Relaxed structures: HfTaNb2C4

Hydrostatic pressure was applied to HfTaNb2C4. The atoms and the lattice relaxed at each pressure.

HfTaNb2C4 (Cmmm), relaxed in PBE (VASP):
{"group": "Cmmm", "cell": {"a": 6.393, "b": 9.043, "c": 3.192}, "sites": [["C", "4h", 0.2441, 0, 0.5], ["C", "4i", 0, 0.2471, 0], ["Hf", "2b", 0, 0.5, 0], ["Nb", "4f", 0.25, 0.25, 0.5], ["Ta", "2a", 0, 0, 0]]}

HfTaNb2C4 (Cmmm), at 1.5 GPa, relaxed in r2SCAN (VASP):
{"group": "Cmmm", "cell": {"a": 6.372, "b": 9.015, "c": 3.182}, "sites": [["C", "4h", 0.2443, 0, 0.5], ["C", "4i", 0, 0.2472, 0], ["Hf", "2b", 0, 0.5, 0], ["Nb", "4f", 0.25, 0.25, 0.5], ["Ta", "2a", 0, 0, 0]]}

HfTaNb2C4 (Cmmm), at 1.5 GPa, relaxed in PBE (VASP):
{"group": "Cmmm", "cell": {"a": 6.382, "b": 9.027, "c": 3.187}, "sites": [["C", "4h", 0.2442, 0, 0.5], ["C", "4i", 0, 0.2471, 0], ["Hf", "2b", 0, 0.5, 0], ["Nb", "4f", 0.25, 0.25, 0.5], ["Ta", "2a", 0, 0, 0]]}

HfTaNb2C4 (Cmmm), at 3 GPa, relaxed in r2SCAN (VASP):
{"group": "Cmmm", "cell": {"a": 6.362, "b": 9.001, "c": 3.177}, "sites": [["C", "4h", 0.2444, 0, 0.5], ["C", "4i", 0, 0.2472, 0], ["Hf", "2b", 0, 0.5, 0], ["Nb", "4f", 0.25, 0.25, 0.5], ["Ta", "2a", 0, 0, 0]]}

HfTaNb2C4 (Cmmm), at 3 GPa, relaxed in PBE (VASP):
{"group": "Cmmm", "cell": {"a": 6.372, "b": 9.012, "c": 3.182}, "sites": [["C", "4h", 0.2442, 0, 0.5], ["C", "4i", 0, 0.2472, 0], ["Hf", "2b", 0, 0.5, 0], ["Nb", "4f", 0.25, 0.25, 0.5], ["Ta", "2a", 0, 0, 0]]}

HfTaNb2C4 (Cmmm), at 4.5 GPa, relaxed in r2SCAN (VASP):
{"group": "Cmmm", "cell": {"a": 6.352, "b": 8.987, "c": 3.172}, "sites": [["C", "4h", 0.2444, 0, 0.5], ["C", "4i", 0, 0.2473, 0], ["Hf", "2b", 0, 0.5, 0], ["Nb", "4f", 0.25, 0.25, 0.5], ["Ta", "2a", 0, 0, 0]]}

HfTaNb2C4 (Cmmm), at 4.5 GPa, relaxed in PBE (VASP):
{"group": "Cmmm", "cell": {"a": 6.361, "b": 8.997, "c": 3.176}, "sites": [["C", "4h", 0.2442, 0, 0.5], ["C", "4i", 0, 0.2472, 0], ["Hf", "2b", 0, 0.5, 0], ["Nb", "4f", 0.25, 0.25, 0.5], ["Ta", "2a", 0, 0, 0]]}
